Computed properties of Co6AlAgCu6 (Pm)

Co6AlAgCu6 was built from Co3AgCu3 (R3m; itself made from Cu by substitution) by replacing 50% of the Ag by Al in an ordered pattern.

We optimised the atoms and lattice with plane-wave PBEsol in GPAW, keeping the symmetry. We then ran r2SCAN (Quantum ESPRESSO) on the result. For comparison we relaxed it with the machine-learned potential MACE-MPA-0.

Computing times, on virtual CPUs of a shared Intel Xeon server
Method | k-points | One run
PBEsol (GPAW) | 13×8×2 | 15 min on 8 CPUs
r2SCAN (Quantum ESPRESSO) | 13×8×2 | not given
v2-sregTM (VASP) | 13×8×2 | not given
MACE-MPA-0 | n/a | 1 s on 1 CPU
One run is the wall time to compute the 14-atom cell from scratch, at fixed geometry with those k-points, plus any analysis of its bands, orbitals and charges, which differs between methods.

The density of states is a broadened average over interpolated bands, and can be 20% or more from the value at the Fermi level itself. The spins were started parallel, and another order may lie lower.

The crystal is monoclinic (Pm). Its primitive cell in extended XYZ format, in Å:
14
Lattice="1.2815 -2.2197 0 3.7719 2.1777 0.0333 1.3515 0.7803 14.5936" pbc="T T T"
Co 5.12 2.956 14.602
Co 3.878 0.759 14.577
Co 2.616 0.031 12.636
Co 3.866 2.232 12.642
Co 3.779 0.702 1.942
Co 1.262 0.729 1.921
Cu 2.593 1.497 10.588
Cu 5.129 1.481 10.589
Cu 3.848 0.742 8.559
Cu 1.342 0.775 8.475
Cu 2.511 1.45 4.013
Cu 1.284 -0.738 3.948
Al 2.557 -0.003 6.234
Ag 3.802 2.195 6.273

At 0 K, MACE-MPA-0 finds no imaginary vibration at the zone centre. In PBEsol it is unstable against its elements.

Property | Method and value
Formation energy (eV/atom) | PBEsol gives 0.064, MACE-MPA-0 gives 0.062
Spin moment per atom (μB) | PBEsol gives 0.69, r2SCAN gives 0.78
Volume per atom (Å³) | PBEsol gives 11.63, MACE-MPA-0 gives 12.14
Bulk modulus (GPa) | MACE-MPA-0 gives 145
Density of states within 0.4 eV of E_F (states/eV per atom) | PBEsol gives 0.69, r2SCAN gives 0.54

It has no band gap in PBEsol, and the states at the Fermi level are mainly Co d.